Relaxed structures: In4SbAs3

Biaxial strain was applied to In4SbAs3 in the (001) plane. Positive strain is tensile. The atoms and the rest of the lattice relaxed, so that the only stress is the imposed one.

In4SbAs3 (P-43m), +1% biaxial strain in the (001) plane, relaxed in PBEsol (GPAW):
{"group": "P-42m", "cell": {"a": 6.247, "c": 6.11}, "sites": [["As", "1d", 0.5, 0.5, 0], ["As", "2f", 0, 0.5, 0.5], ["In", "4n", 0.258, 0.258, 0.742], ["Sb", "1a", 0, 0, 0]]}

In4SbAs3 (P-43m), +2% biaxial strain in the (001) plane, relaxed in PBEsol (GPAW):
{"group": "P-42m", "cell": {"a": 6.309, "c": 6.04}, "sites": [["As", "1d", 0.5, 0.5, 0], ["As", "2f", 0, 0.5, 0.5], ["In", "4n", 0.2579, 0.2579, 0.7419], ["Sb", "1a", 0, 0, 0]]}

In4SbAs3 (P-43m), +3% biaxial strain in the (001) plane, relaxed in PBEsol (GPAW):
{"group": "P-42m", "cell": {"a": 6.37, "c": 5.968}, "sites": [["As", "1d", 0.5, 0.5, 0], ["As", "2f", 0, 0.5, 0.5], ["In", "4n", 0.2578, 0.2578, 0.7419], ["Sb", "1a", 0, 0, 0]]}

In4SbAs3 (P-43m), +3% biaxial strain in the (001) plane, other dimensions held, relaxed in PBEsol (GPAW):
{"group": "P-42m", "cell": {"a": 6.37, "c": 6.185}, "sites": [["As", "1d", 0.5, 0.5, 0], ["As", "2f", 0, 0.5, 0.5], ["In", "4n", 0.2577, 0.2577, 0.7422], ["Sb", "1a", 0, 0, 0]]}
